Ta5Ag (C2/m)

This crystal was modelled from Ta5Pt (C2/m) by replacing Pt by Ag.

r2SCAN: meta-GGA DFT, gave the structure
HSE06: hybrid DFT, relaxed for itself
PBEsol: plane-wave DFT, relaxed for itself
PET-OMAD-S: machine-learned potential, relaxed for itself

Computing times, on virtual CPUs of a shared AMD EPYC server
Method | k-points | One run
r2SCAN | 11×11×6 | 95 s on 1 CPU
PBEsol | 11×11×6 | 58 s on 1 CPU
r2SCAN+SOC | 11×11×6 | 2.9 min on 2 CPUs
HSE06 | 9×9×5 | 1.7 min on 6 CPUs
HISS | 9×9×5 | 71 s on 6 CPUs
PET-OMAD-S | n/a | under 1 s on 1 CPU
One run is the wall time to compute the 6-atom cell from scratch, at fixed geometry with those k-points, plus any analysis of its bands, orbitals and charges, which differs between methods.

HSE06 tends to make a metal's bands too wide and its moments too large, so a GGA is often nearer to measurement. The density of states is a broadened average over interpolated bands, and can be 20% or more from the value at the Fermi level itself.

The crystal is monoclinic (C2/m). Its primitive cell in JSON:
{"lattice_angstrom": [[5.1983, -1.7141, 0.0268], [5.1983, 1.7141, 0.0268], [-2.0512, 0.0, 6.0216]], "species": ["Ta", "Ta", "Ta", "Ta", "Ta", "Ag"], "fractional": [[0.0, 0.0, 0.0], [0.3324, 0.3324, 0.6734], [0.6676, 0.6676, 0.3266], [0.3327, 0.3327, 0.1618], [0.6673, 0.6673, 0.8382], [0.0, 0.0, 0.5]]}

Property | r2SCAN | HSE06 | PBEsol | PET-OMAD-S
Formation energy (eV/atom) | 0.151 | 0.135 | 0.129 | 0.155
Volume per atom (Å³) | 17.92 | 18.01 | 17.56 | 17.56
Bulk modulus (GPa) | n/a | n/a | n/a | 182
Density of states at E_F (states/eV per atom) | 0.79 | 0.61 | 0.83 | n/a

It has no band gap in r2SCAN, and the states at the Fermi level are mainly Ta d. It has none in HSE06 or HISS either.

At 0 K, PET-OMAD-S finds no imaginary vibration in a supercell of 48 atoms. In r2SCAN it is unstable against its elements.